Crystal record: LiUFe4Sb4 (Cmmm)

LiUFe4Sb4 was derived from UFe2P2 (I4/mmm) by replacing 50% of the U by Li in an ordered pattern, then replacing P by Sb.

PBEsol: plane-wave DFT (our DFT code), gave the structure
HSE06: hybrid DFT (our DFT code), at the PBEsol geometry

Computing times, on virtual CPUs of a shared AMD EPYC server
Method | k-points | One run
PBEsol (our DFT code) | 6×7×7 | 84 s on 4 CPUs
TASK (VASP) | 6×7×7 | not given
r2SCAN (VASP) | 6×7×7 | not given
HSE06 (our DFT code) | 6×7×7 | 9.6 min on 16 CPUs
One run is the wall time to compute the 10-atom cell from scratch, at fixed geometry with those k-points, plus any analysis of its bands, orbitals and charges, which differs between methods.

The cell's proportions changed by 75% as it relaxed. A machine-learned potential finds that this structure, once disturbed, distorts and gains at least 39 meV per atom. In compounds of U, Np and Pu the orbital moment opposes the spin and is usually the larger, so a spin moment doesn't compare with a measured moment. Several 5f metals to which DFT gives moments, such as δ-Pu and UAl2, really have no magnetic order. Spin-orbit coupling is strong in a 5f shell, and a method leaves it out unless its name or settings say otherwise. Spin-orbit coupling splits 5f bands by about 1 eV, so the gaps, masses and densities of states of a method without it are rough. PBEsol: Without a Hubbard U, the 5f levels lie too near the Fermi level, and PBEsol's volumes for magnetic 5f compounds are typically 4 to 5% below the measured ones. HSE06: A partly filled 5f shell can settle in one of several states, which need not be the lowest, nor the same in every cell. HSE06 tends to make a metal's bands too wide and its moments too large, so a GGA is often nearer to measurement. The density of states is a broadened average over interpolated bands, and can be 20% or more from the value at the Fermi level itself. Bulk LiUFe4Sb4 was computed with parallel spins. At its relaxed geometry under PBEsol, the lower of two antiparallel starts ends about 50 meV per magnetic atom higher, and no other order was tried.

Method | Formation energy (eV/atom) | Spin moment per atom (μB) | Volume per atom (Å³) | Density of states at E_F (states/eV per atom)
PBEsol | 0.043 | 1.16 | 18.87 | 1.02
HSE06 | n/a | 1.32 | n/a | 0.26

It has no band gap in PBEsol, and the states at the Fermi level are mainly U f and Fe d. It has none in HSE06 either.

At 0 K, PBEsol finds almost no stiffness against one strain. In PBEsol it is unstable against its elements.

data_LiUFe4Sb4
_symmetry_space_group_name_H-M 'Cmmm'
_symmetry_Int_Tables_number 65
_cell_length_a 5.018
_cell_length_b 15
_cell_length_c 5.014
_cell_angle_alpha 90
_cell_angle_beta 90
_cell_angle_gamma 90
loop_
_atom_site_label
_atom_site_fract_x
_atom_site_fract_y
_atom_site_fract_z
Sb1 0 0.1229 0.5
Sb2 0 0.3775 0
Fe1 0.25 0.25 0.2482
Li1 0 0 0
U1 0 0.5 0.5